Relaxed structures: US2O9

One point defect at a time was put into US2O9: O vacancy (site 4 of 9); Cu interstitial. The perfect cell has 24 atoms. In each cell the atoms and the lattice relaxed.

A neutral O vacancy (site 4 of 9) in US2O9 (P-1), 24-atom cell, relaxed in PBEsol (our DFT code):
23
Lattice="6.5702 0.1079 -0.0952 1.8675 6.7569 0.0212 1.4665 0.0248 7.9252" pbc="T T T"
O 0.786 1.622 0.098
O 3.642 1.547 0.868
S 1.809 5.118 1.203
O 2.05 3.789 1.847
U 2.258 1.495 1.95
O 5.58 3.982 1.966
O 7.147 5.925 2.098
S 5.904 5.131 2.749
O 4.853 6.188 2.758
O 7.439 1.456 2.925
O 3.5 2.27 3.788
O 6.31 4.84 4.14
O 2.48 5.272 4.83
O 4.91 0.691 4.916
S 3.975 1.799 5.096
O 2.638 0.966 5.693
U 7.756 5.499 5.917
O 4.32 2.818 6.03
O 7.817 3.058 6.128
O 7.061 0.79 6.586
S 8.159 1.733 6.622
O 6.453 5.639 7.101
O 9.174 5.006 7.723

A neutral O vacancy (site 4 of 9) in US2O9 (P-1), 24-atom cell, relaxed in r2SCAN (VASP):
23
Lattice="6.3859 0.0704 -0.0077 1.7772 6.7035 -0.0103 1.5306 -0.0494 7.8309" pbc="T T T"
O 0.725 1.652 0.109
O 3.602 1.483 0.859
S 1.787 5.086 1.133
O 2.077 3.789 1.792
O 5.388 3.923 1.911
U 2.216 1.486 1.954
O 6.957 5.828 2.126
S 5.697 5.034 2.73
O 4.673 6.096 2.745
O 7.219 1.48 3.052
O 3.524 2.23 3.773
O 6.079 4.701 4.104
O 2.466 5.115 4.712
O 4.887 0.61 4.861
S 3.993 1.729 5.055
O 2.651 0.912 5.637
U 7.549 5.333 5.891
O 4.35 2.712 6.002
O 7.602 2.906 6.133
O 6.928 0.646 6.62
S 7.982 1.613 6.643
O 6.237 5.525 7.078
O 9.005 4.826 7.684

A neutral Cu interstitial in US2O9 (P-1), 24-atom cell, spin-polarized, relaxed in PBEsol (our DFT code):
{"group": "P-1", "cell": {"a": 6.682, "b": 6.792, "c": 8.204, "alpha": 84.47, "beta": 80.83, "gamma": 79.13}, "sites": [["Cu", "1c", 0, 0.5, 0], ["O", "2i", 0.0615, 0.0782, 0.6477], ["O", "2i", 0.0777, 0.7294, 0.892], ["O", "2i", 0.0986, 0.587, 0.2565], ["O", "2i", 0.1784, 0.6985, 0.5085], ["O", "2i", 0.2958, 0.8712, 0.2379], ["O", "2i", 0.3502, 0.1037, 0.8538], ["O", "2i", 0.435, 0.4309, 0.7469], ["O", "2i", 0.4713, 0.1769, 0.3924], ["O", "2i", 0.4821, 0.7133, 0.9846], ["S", "2i", 0.1104, 0.7544, 0.3468], ["S", "2i", 0.4884, 0.2464, 0.8501], ["U", "2i", 0.3026, 0.7903, 0.745]]}

A neutral Cu interstitial in US2O9 (P-1), 24-atom cell, spin-polarized, relaxed in r2SCAN (VASP):
{"group": "P-1", "cell": {"a": 6.574, "b": 6.789, "c": 8.075, "alpha": 85.44, "beta": 79.43, "gamma": 78.8}, "sites": [["Cu", "1c", 0, 0.5, 0], ["O", "2i", 0.0705, 0.7411, 0.8934], ["O", "2i", 0.073, 0.0837, 0.6404], ["O", "2i", 0.093, 0.5881, 0.2492], ["O", "2i", 0.169, 0.6895, 0.5073], ["O", "2i", 0.2905, 0.8682, 0.2398], ["O", "2i", 0.3532, 0.0992, 0.8579], ["O", "2i", 0.4284, 0.4247, 0.7491], ["O", "2i", 0.4616, 0.1893, 0.4059], ["O", "2i", 0.488, 0.7093, 0.9818], ["S", "2i", 0.1018, 0.7508, 0.347], ["S", "2i", 0.4864, 0.2454, 0.8523], ["U", "2i", 0.3052, 0.7875, 0.7404]]}
